Relaxed structures: ZrTiPd2Cu2In2

In ZrTiPd2Cu2In2, one In atom in 8 (14-fold site) was replaced by Ge, Cd or Pb. All runs used one cell of 32 atoms, in which the atoms and the lattice relaxed.

ZrTiPd2Cu2In2 (P-4m2), relaxed in PBEsol:
{"group": "P-4m2", "cell": {"a": 4.485, "c": 6.401}, "sites": [["Cu", "2g", 0, 0.5, 0.7354], ["In", "1b", 0.5, 0.5, 0], ["In", "1d", 0, 0, 0.5], ["Pd", "2g", 0, 0.5, 0.26], ["Ti", "1c", 0.5, 0.5, 0.5], ["Zr", "1a", 0, 0, 0]]}

ZrTiPd2Cu2In2 (P-4m2), relaxed in r2SCAN+rVV10:
{"group": "P-4m2", "cell": {"a": 4.497, "c": 6.42}, "sites": [["Cu", "2g", 0, 0.5, 0.735], ["In", "1b", 0.5, 0.5, 0], ["In", "1d", 0, 0, 0.5], ["Pd", "2g", 0, 0.5, 0.2607], ["Ti", "1c", 0.5, 0.5, 0.5], ["Zr", "1a", 0, 0, 0]]}

Ge substituting for In (14-fold site) in ZrTiPd2Cu2In2 (P-4m2), 1 in 8, relaxed in r2SCAN:
{"group": "I-4m2", "cell": {"a": 8.945, "c": 13.003}, "sites": [["Cu", "8i", 0, 0.2484, 0.6298], ["Cu", "8i", 0, 0.2503, 0.1347], ["Ge", "2a", 0, 0, 0], ["In", "2b", 0, 0, 0.5], ["In", "4f", 0, 0.5, 0.5032], ["In", "8h", 0.2473, 0.2527, 0.75], ["Pd", "8i", 0, 0.2343, 0.8741], ["Pd", "8i", 0, 0.2519, 0.3703], ["Ti", "2c", 0, 0.5, 0.25], ["Ti", "2d", 0, 0.5, 0.75], ["Ti", "4e", 0, 0, 0.2518], ["Zr", "8g", 0.2469, 0.2469, 0]]}

Ge substituting for In (14-fold site) in ZrTiPd2Cu2In2 (P-4m2), 1 in 8, relaxed in PBEsol:
{"group": "I-4m2", "cell": {"a": 8.885, "c": 12.926}, "sites": [["Cu", "8i", 0, 0.2486, 0.6297], ["Cu", "8i", 0, 0.2491, 0.1339], ["Ge", "2a", 0, 0, 0], ["In", "2b", 0, 0, 0.5], ["In", "4f", 0, 0.5, 0.5032], ["In", "8h", 0.2474, 0.2526, 0.75], ["Pd", "8i", 0, 0.2345, 0.8745], ["Pd", "8i", 0, 0.252, 0.3706], ["Ti", "2c", 0, 0.5, 0.25], ["Ti", "2d", 0, 0.5, 0.75], ["Ti", "4e", 0, 0, 0.2521], ["Zr", "8g", 0.2473, 0.2473, 0]]}

Cd substituting for In (14-fold site) in ZrTiPd2Cu2In2 (P-4m2), 1 in 8, relaxed in r2SCAN:
{"group": "I-4m2", "cell": {"a": 9.031, "c": 12.865}, "sites": [["Cd", "2a", 0, 0, 0], ["Cu", "8i", 0, 0.2476, 0.1317], ["Cu", "8i", 0, 0.2498, 0.6323], ["In", "2b", 0, 0, 0.5], ["In", "4f", 0, 0.5, 0.0004], ["In", "8h", 0.2494, 0.2506, 0.25], ["Pd", "8i", 0, 0.2498, 0.37], ["Pd", "8i", 0, 0.2518, 0.8686], ["Ti", "2c", 0, 0.5, 0.25], ["Ti", "2d", 0, 0.5, 0.75], ["Ti", "4e", 0, 0, 0.2495], ["Zr", "8g", 0.2492, 0.2492, 0]]}

Cd substituting for In (14-fold site) in ZrTiPd2Cu2In2 (P-4m2), 1 in 8, relaxed in PBEsol:
{"group": "I-4m2", "cell": {"a": 8.973, "c": 12.777}, "sites": [["Cd", "2a", 0, 0, 0], ["Cu", "8i", 0, 0.2473, 0.1314], ["Cu", "8i", 0, 0.2498, 0.632], ["In", "2b", 0, 0, 0.5], ["In", "4f", 0, 0.5, 0.0004], ["In", "8h", 0.2494, 0.2506, 0.25], ["Pd", "8i", 0, 0.2498, 0.3703], ["Pd", "8i", 0, 0.2517, 0.869], ["Ti", "2c", 0, 0.5, 0.25], ["Ti", "2d", 0, 0.5, 0.75], ["Ti", "4e", 0, 0, 0.2495], ["Zr", "8g", 0.2492, 0.2492, 0]]}

Pb substituting for In (14-fold site) in ZrTiPd2Cu2In2 (P-4m2), 1 in 8, relaxed in r2SCAN:
{"group": "I-4m2", "cell": {"a": 9.034, "c": 12.955}, "sites": [["Cu", "8i", 0, 0.2488, 0.6318], ["Cu", "8i", 0, 0.2586, 0.136], ["In", "2b", 0, 0, 0.5], ["In", "4f", 0, 0.5, 0.0004], ["In", "8h", 0.2498, 0.2502, 0.25], ["Pb", "2a", 0, 0, 0], ["Pd", "8i", 0, 0.2484, 0.3705], ["Pd", "8i", 0, 0.2558, 0.8675], ["Ti", "2c", 0, 0.5, 0.25], ["Ti", "2d", 0, 0.5, 0.75], ["Ti", "4e", 0, 0, 0.2502], ["Zr", "8g", 0.2495, 0.2495, 0]]}

Pb substituting for In (14-fold site) in ZrTiPd2Cu2In2 (P-4m2), 1 in 8, relaxed in PBEsol:
{"group": "I-4m2", "cell": {"a": 8.977, "c": 12.865}, "sites": [["Cu", "8i", 0, 0.2487, 0.6315], ["Cu", "8i", 0, 0.2586, 0.1357], ["In", "2b", 0, 0, 0.5], ["In", "4f", 0, 0.5, 0.0003], ["In", "8h", 0.2499, 0.2501, 0.25], ["Pb", "2a", 0, 0, 0], ["Pd", "8i", 0, 0.2486, 0.3708], ["Pd", "8i", 0, 0.2552, 0.8681], ["Ti", "2c", 0, 0.5, 0.25], ["Ti", "2d", 0, 0.5, 0.75], ["Ti", "4e", 0, 0, 0.25], ["Zr", "8g", 0.2495, 0.2495, 0]]}

Pb substituting for In (14-fold site) in ZrTiPd2Cu2In2 (P-4m2), 1 in 8, relaxed in r2SCAN+rVV10:
{"group": "I-4m2", "cell": {"a": 9.001, "c": 12.899}, "sites": [["Cu", "8i", 0, 0.2488, 0.6318], ["Cu", "8i", 0, 0.2583, 0.1358], ["In", "2b", 0, 0, 0.5], ["In", "4f", 0, 0.5, 0.0004], ["In", "8h", 0.2498, 0.2502, 0.25], ["Pb", "2a", 0, 0, 0], ["Pd", "8i", 0, 0.2485, 0.3705], ["Pd", "8i", 0, 0.2556, 0.8676], ["Ti", "2c", 0, 0.5, 0.25], ["Ti", "2d", 0, 0.5, 0.75], ["Ti", "4e", 0, 0, 0.2501], ["Zr", "8g", 0.2495, 0.2495, 0]]}
